Relaxed structures: CuAlSe2

In CuAlSe2, one Cu atom in 8 was replaced by B or Sc. All runs used one cell of 32 atoms, in which the atoms and the lattice relaxed.

B substituting for Cu in CuAlSe2 (I-42d), 1 in 8, spin-polarized, relaxed in r2SCAN:
{"group": "I-4", "cell": {"a": 7.961, "c": 21.602}, "sites": [["Al", "4e", 0, 0, 0.2467], ["Al", "4f", 0, 0.5, 0.0031], ["Al", "8g", 0.2455, 0.7513, 0.6235], ["B", "2b", 0, 0, 0.5], ["Cu", "2a", 0, 0, 0], ["Cu", "2c", 0, 0.5, 0.25], ["Cu", "2d", 0, 0.5, 0.75], ["Cu", "8g", 0.2441, 0.2447, 0.622], ["Se", "8g", 0.0005, 0.747, 0.1842], ["Se", "8g", 0.0009, 0.7535, 0.6886], ["Se", "8g", 0.0017, 0.2535, 0.9381], ["Se", "8g", 0.0024, 0.2291, 0.444]]}

B substituting for Cu in CuAlSe2 (I-42d), 1 in 8, spin-polarized, relaxed in PBEsol:
{"group": "I-4", "cell": {"a": 7.906, "c": 21.51}, "sites": [["Al", "4e", 0, 0, 0.2445], ["Al", "4f", 0, 0.5, 0.0034], ["Al", "8g", 0.2426, 0.7518, 0.6232], ["B", "2b", 0, 0, 0.5], ["Cu", "2a", 0, 0, 0], ["Cu", "2c", 0, 0.5, 0.25], ["Cu", "2d", 0, 0.5, 0.75], ["Cu", "8g", 0.2417, 0.2451, 0.6219], ["Se", "8g", 0.0007, 0.7488, 0.9381], ["Se", "8g", 0.0019, 0.7789, 0.4449], ["Se", "8g", 0.002, 0.2479, 0.6894], ["Se", "8g", 0.0021, 0.2587, 0.1824]]}

Sc substituting for Cu in CuAlSe2 (I-42d), 1 in 8, spin-polarized, relaxed in r2SCAN:
{"group": "I-4", "cell": {"a": 7.99, "c": 22.244}, "sites": [["Al", "4e", 0, 0, 0.2525], ["Al", "4f", 0, 0.5, 0.5009], ["Al", "8g", 0.2437, 0.2448, 0.8721], ["Cu", "2a", 0, 0, 0], ["Cu", "2c", 0, 0.5, 0.25], ["Cu", "2d", 0, 0.5, 0.75], ["Cu", "8g", 0.242, 0.7492, 0.8738], ["Sc", "2b", 0, 0, 0.5], ["Se", "8g", 0.0023, 0.7491, 0.687], ["Se", "8g", 0.0023, 0.2673, 0.4313], ["Se", "8g", 0.0025, 0.2453, 0.1898], ["Se", "8g", 0.0027, 0.2503, 0.9379]]}

Sc substituting for Cu in CuAlSe2 (I-42d), 1 in 8, spin-polarized, relaxed in PBEsol:
{"group": "I-4", "cell": {"a": 7.929, "c": 22.201}, "sites": [["Al", "4e", 0, 0, 0.252], ["Al", "4f", 0, 0.5, 0.5021], ["Al", "8g", 0.2437, 0.2452, 0.8719], ["Cu", "2a", 0, 0, 0], ["Cu", "2c", 0, 0.5, 0.25], ["Cu", "2d", 0, 0.5, 0.75], ["Cu", "8g", 0.2425, 0.7476, 0.8741], ["Sc", "2b", 0, 0, 0.5], ["Se", "8g", 0.0002, 0.2467, 0.9377], ["Se", "8g", 0.0002, 0.7344, 0.4317], ["Se", "8g", 0.0006, 0.2532, 0.6873], ["Se", "8g", 0.0062, 0.2486, 0.1895]]}
